Trigonal HgZn3Se2Te2 from first principles

The starting structure is that of ZnTe (P6_3mc), with 1/2 of the Te replaced by Se and 1/4 of the Zn replaced by Hg in one ordered arrangement.

Method
Quantum ESPRESSO relaxed the cell in PBE, with GBRV 1.5 ultrasoft PBE pseudopotentials, cutoffs of 45 Ry for the orbitals and 360 Ry for the density, and Gaussian smearing of 0.02 eV. That geometry also served for the hybrid HSE06+D3(BJ) (VASP). A copy was also relaxed with PBEsol+U (VASP; U = 7.5 eV on Zn d).

Computing times, on virtual CPUs of a shared server
Method | k-points | One run
PBE (Quantum ESPRESSO) | 7×7×2 | 2.7 min on 4 CPUs
PBEsol+U (VASP) | 7×7×2 | not given
r2SCAN (VASP) | 7×7×2 | not given
HSE06+D3(BJ) (VASP) | 4×4×1 | not given
One run is the wall time to compute the 8-atom cell from scratch, at fixed geometry with those k-points, plus any analysis of its bands, orbitals and charges, which differs between methods.

Spin-orbit coupling is left out of the properties listed below, though the crystal holds Hg and Te.

Structure
The crystal is trigonal (P3m1). Its primitive cell in extended XYZ format, in Å:
8
Lattice="2.1408 -3.708 0 2.1408 3.708 0 0 0 14.2161" pbc="T T T"
Zn 2.141 -1.236 3.68
Zn 2.141 1.236 6.9
Zn 2.141 -1.236 10.527
Se 2.141 1.236 2.959
Se 2.141 -1.236 6.172
Te 2.141 1.236 9.584
Te 2.141 -1.236 13.191
Hg 2.141 1.236 0.297

Hg has 1 Se at 2.66 and 3 Te at 2.80 Å.

Properties
Property | Method and value
Band gap (eV) | PBE gives 0.00, HSE06+D3(BJ) gives 0.41, PBEsol+U gives 0.00
Formation energy (eV/atom) | PBE gives −0.423
Volume per atom (Å³) | PBE gives 28.21, PBEsol+U gives 26.15

It has no band gap in PBE. Local-orbital PBEsol+D3(BJ) in the program SIESTA disagrees on the formation energy, giving −0.206 eV/atom.

Stability
At 0 K, PBE in the program VASP finds no imaginary vibration at the zone centre, though the machine-learned potential PET-OMAD-S finds a vibration that is very soft or unstable.